Relaxed structures: BaCa2Mg

The outermost plane of Ca on both faces of a (110) film of BaCa2Mg was replaced by Li, Sr or La. The film has 16 atoms in its cell. They relaxed, at the in-plane lattice that an earlier step gave it.

A (110) film of BaCa2Mg, about 12 Å thick (on the ordered crystal's own axes), relaxed in PBEsol:
16
Lattice="9.4776 0 0 0 5.8054 0 0 0 21.7075" pbc="T T F"
Ba 9.457 2.903 6.27
Ca 5.351 2.903 6.574
Ca 3 0 6.749
Mg 7.083 0 6.699
Mg 7.244 2.903 9.206
Ba 9.43 0 9.397
Ca 2.892 2.903 9.396
Ca 5.463 0 9.53
Ca 5.463 2.903 12.177
Ca 2.892 0 12.312
Ba 9.43 2.903 12.311
Mg 7.244 0 12.502
Ca 3 2.903 14.959
Mg 7.083 2.903 15.009
Ca 5.351 0 15.133
Ba 9.457 0 15.437

A (110) film of BaCa2Mg, about 12 Å thick (on the ordered crystal's own axes), with Li for the outermost Ca, relaxed in PBEsol:
16
Lattice="9.4776 0 0 0 5.8054 0 0 0 22.1669" pbc="T T F"
Ba 9.444 2.903 6.506
Li 5.3 2.903 7.019
Mg 6.938 0 7.058
Li 3.28 0 7.195
Mg 7.147 2.903 9.286
Ca 2.944 2.903 9.526
Ba 9.471 0 9.665
Ca 5.396 0 9.852
Ca 5.396 2.903 12.315
Ba 9.471 2.903 12.502
Ca 2.944 0 12.641
Mg 7.147 0 12.881
Li 3.28 2.903 14.972
Li 5.3 0 15.148
Mg 6.938 2.903 15.108
Ba 9.444 0 15.661

A (110) film of BaCa2Mg, about 12 Å thick (on the ordered crystal's own axes), with Sr for the outermost Ca, relaxed in PBEsol:
16
Lattice="9.4776 0 0 0 5.8054 0 0 0 22.1669" pbc="T T F"
Sr 5.395 2.903 6.484
Ba 9.439 2.903 6.531
Sr 2.841 0 6.782
Mg 7.24 0 6.947
Mg 7.184 2.903 9.361
Ca 2.933 2.903 9.612
Ca 5.468 0 9.736
Ba 9.42 0 9.704
Ca 5.468 2.903 12.431
Ba 9.42 2.903 12.463
Ca 2.933 0 12.555
Mg 7.184 0 12.806
Mg 7.24 2.903 15.22
Sr 2.841 2.903 15.385
Ba 9.439 0 15.636
Sr 5.395 0 15.683

A (110) film of BaCa2Mg, about 12 Å thick (on the ordered crystal's own axes), with La for the outermost Ca, relaxed in PBEsol:
16
Lattice="9.4776 0 0 0 5.8054 0 0 0 22.1669" pbc="T T F"
Ba 0.077 2.903 6.404
Mg 6.891 0 6.933
La 3.38 0 6.966
La 5.048 2.903 7.094
Mg 7.353 2.903 9.425
Ba 0.007 0 9.515
Ca 2.771 2.903 9.652
Ca 5.44 0 9.839
Ca 5.44 2.903 12.328
Ca 2.771 0 12.515
Mg 7.353 0 12.742
Ba 0.007 2.903 12.652
La 5.048 0 15.073
La 3.38 2.903 15.201
Mg 6.891 2.903 15.234
Ba 0.077 0 15.763
